Relaxed structures: CdTe

One point defect at a time was put into CdTe: Te vacancy; Cd vacancy. The perfect cell has 36 atoms. Its lattice was held, and the atoms relaxed.

A neutral Cd vacancy in CdTe (P63mc), 36-atom cell, spin-polarized, relaxed in PBE:
{"group": "R3m", "cell": {"a": 14.025, "c": 22.995}, "sites": [["Cd", "3a", 0, 0, 0.6111], ["Cd", "3a", 0, 0, 0.9458], ["Cd", "9b", 0.106, 0.2121, 0.4436], ["Cd", "9b", 0.1096, 0.5548, 0.7817], ["Cd", "9b", 0.1104, 0.5552, 0.4449], ["Cd", "18c", 0.0035, 0.3298, 0.2769], ["Te", "3a", 0, 0, 0.0704], ["Te", "3a", 0, 0, 0.3923], ["Te", "3a", 0, 0, 0.7363], ["Te", "9b", 0.1038, 0.2076, 0.2385], ["Te", "9b", 0.1103, 0.5552, 0.57], ["Te", "9b", 0.111, 0.5555, 0.2358], ["Te", "18c", 0.0011, 0.3344, 0.0695]]}
